AgNiSn (I4/mmm)

AgNiSn was derived from AgAuSn (I4/mmm; itself made from CuAuSn by substitution) by replacing Au by Ni.

Method
The geometry is from PBEsol (420 eV cutoff) under symmetry constraints. Values from the machine-learned potential PET-OMat-S and r2SCAN follow a separate relaxation.

Computing times, on virtual CPUs of a shared Intel Xeon (Granite Rapids) server
Method | k-points | One run
PBEsol | 9×9×9 | 58 s on 1 CPU
r2SCAN | 9×9×9 | 1.9 min on 1 CPU
PET-OMat-S | n/a | under 1 s on 1 CPU
One run is the wall time to compute the 6-atom cell from scratch, at fixed geometry with those k-points, plus any analysis of its bands, orbitals and charges, which differs between methods.

The density of states is a broadened average over interpolated bands, and can be 20% or more from the value at the Fermi level itself. The properties listed below are for a state with no moment on Ni.

Structure
The crystal is tetragonal (I4/mmm). Its primitive cell in JSON:
{"lattice_angstrom": [[-2.6766, 0.0, 2.6766], [-2.6766, 0.0, -2.6766], [0.0, -6.8854, 2.6766]], "species": ["Ag", "Ag", "Sn", "Sn", "Ni", "Ni"], "fractional": [[0.0, 0.5, 0.0], [0.5, 0.0, 0.0], [0.6755, 0.3245, 0.649], [0.3245, 0.6755, 0.351], [0.8611, 0.1389, 0.2778], [0.1389, 0.8611, 0.7222]]}

Properties
Property | Method and value
Formation energy (eV/atom) | PBEsol gives −0.050, PET-OMat-S gives −0.014, r2SCAN gives 0.054
Volume per atom (Å³) | PBEsol gives 16.44, PET-OMat-S gives 17.25, r2SCAN gives 16.81
Bulk modulus (GPa) | PBEsol gives 125, PET-OMat-S gives 104
Density of states at E_F (states/eV per atom) | PBEsol gives 0.40, r2SCAN gives 0.39
Shear modulus (GPa) | PBEsol gives 40, PET-OMat-S gives 36
Highest phonon at Γ (cm⁻¹) | PBEsol gives 215, PET-OMat-S gives 205

It has no band gap in PBEsol.

Stability
At 0 K, PBEsol finds no imaginary vibration at the zone centre, though PET-OMat-S finds it unstable, with imaginary vibration in a supercell of 24 atoms (down to 48i cm⁻¹).